Monoclinic Cd4S2SeTe from first principles

Cd4S2SeTe was modelled from Zn4S2SeTe (P-4m2; itself made from ZnSe by substitution) by replacing Zn by Mg, then replacing Mg by Cd, then rearranging the S and Te atoms into a pattern of space group C2.

VASP relaxed the cell in HSE06, with PBE PAW potentials (S, Se, Cd, Te_GW), a 450 eV cutoff, Gaussian smearing of 0.02 eV, 25% exact exchange screened at 0.2 1/Å, and energies, forces and stresses corrected to twice the k-points along each axis by r2SCAN's change. A copy was also relaxed with r2SCAN (VASP).

Computing times, on virtual CPUs of a shared Intel Xeon server
Method | k-points | One run
HSE06 (VASP) | 2×2×2 | 6.3 min on 16 CPUs
r2SCAN (VASP) | 5×5×5 | 5.3 min on 16 CPUs
TASK (VASP) | 5×5×5 | 4.8 min on 8 CPUs
B3LYP (VASP) | 3×3×3 | 16 min on 16 CPUs
One run is the wall time to compute the 16-atom cell from scratch, at fixed geometry with those k-points, plus any analysis of its bands, orbitals and charges, which differs between methods. Semilocal runs correct the energies, forces and stresses of HSE06 (VASP) for a coarse k-mesh, and a single run's time leaves them out.

Spin-orbit coupling is left out of the properties listed below, though the crystal holds Te. The formation energy's elemental references include the S8 molecule. The HSE06 k-mesh is coarse, which can put its gap about 0.1 eV off.

Property | Method and value
Band gap (eV) | HSE06 gives 1.63, r2SCAN gives 1.16
Formation energy (eV/atom) | HSE06 gives −0.687, r2SCAN gives −0.708
Volume per atom (Å³) | HSE06 gives 28.60, r2SCAN gives 28.51

In HSE06 the gap is direct in this ordered cell; the valence edge is mainly Te p and S p; the conduction edge is mainly Cd s and S s. Local-orbital PBEsol in the program GPAW disagrees on the band gap, giving 0.62 eV. PBEsol in the program Quantum ESPRESSO disagrees on the band gap, giving 0.62 eV.

At 0 K, the machine-learned potential PET-MAD-S 1.6+D3(BJ) finds no imaginary vibration in a supercell of 64 atoms.

The crystal is monoclinic, C2 (No. 5), with a = 8.655 Å, b = 24.419 Å, c = 6.119 Å, β = 135.0°. Its sites are S 2b (0, 0.1263, 1/2), 2b (0, 0.6219, 1/2), 2b (0, 0.3759, 1/2), 2a (0, 0.7457, 0); Te 2b (0, 0.8758, 1/2), 2a (0, 0.2467, 0); Cd 4c (0.271, 0.1814, 0.012), 4c (0.238, 0.0670, 0.487), 4c (0.273, 0.9407, 0.033), 4c (0.251, 0.3109, 0.536); Se 2a (0, 0.0015, 0), 2a (0, 0.5063, 0).